Ag2Sn2Si3GeTe8 (C2/m)

This crystal was built from AgSnGe2Te4 (P2/m) by replacing 75% of the Ge by Si in an ordered pattern.

How was it computed?
Structure relaxed by r2SCAN in the program VASP. Relaxed separately: PBEsol (VASP) and the machine-learned potential SevenNet-l3i5.

Computing times, on virtual CPUs of a shared Intel Xeon server
Method | k-points | One run
r2SCAN (VASP) | 5×5×5 | 3.4 min on 12 CPUs
PBEsol (VASP) | 5×5×5 | 3.8 min on 6 CPUs
SevenNet-l3i5 | n/a | under 1 s on 1 CPU
One run is the wall time to compute the 16-atom cell from scratch, at fixed geometry with those k-points, plus any analysis of its bands, orbitals and charges, which differs between methods.

The density of states is a broadened average over interpolated bands, and can be 20% or more from the value at the Fermi level itself.

Where are the atoms?
The crystal is monoclinic (C2/m). Its primitive cell in extended XYZ format, in Å:
16
Lattice="4.1782 2.3983 -6.8274 4.1782 -2.3983 6.8274 4.1782 -7.3877 -0.04" pbc="T T T"
Si 6.267 -3.694 -0.02
Si 4.178 -4.893 3.394
Si 4.178 -2.495 -3.434
Ge 2.089 -3.694 -0.02
Ag 0 0 0
Ag 4.178 0 0
Sn 2.089 -1.199 3.414
Sn 2.089 1.199 -3.414
Te 4.207 -2.561 1.626
Te 8.328 -2.561 1.626
Te 8.328 -4.827 -1.666
Te 4.207 -4.827 -1.666
Te 6.267 -6.008 1.683
Te 6.267 -3.639 -5.12
Te 6.267 -3.749 5.08
Te 6.267 -1.38 -1.722

What is known of its stability?
At 0 K, SevenNet-l3i5 finds it unstable, with imaginary vibration at the zone centre (down to 64i cm⁻¹). In r2SCAN it is unstable against its elements.

What does the calculation predict?
Property | r2SCAN | PBEsol | SevenNet-l3i5
Formation energy (eV/atom) | 0.024 | −0.030 | 0.015
Volume per atom (Å³) | 26.39 | 25.38 | 27.09
Bulk modulus (GPa) | n/a | n/a | 43
Density of states within 0.4 eV of E_F (states/eV per atom) | 0.32 | 0.33 | n/a

It has no band gap in r2SCAN.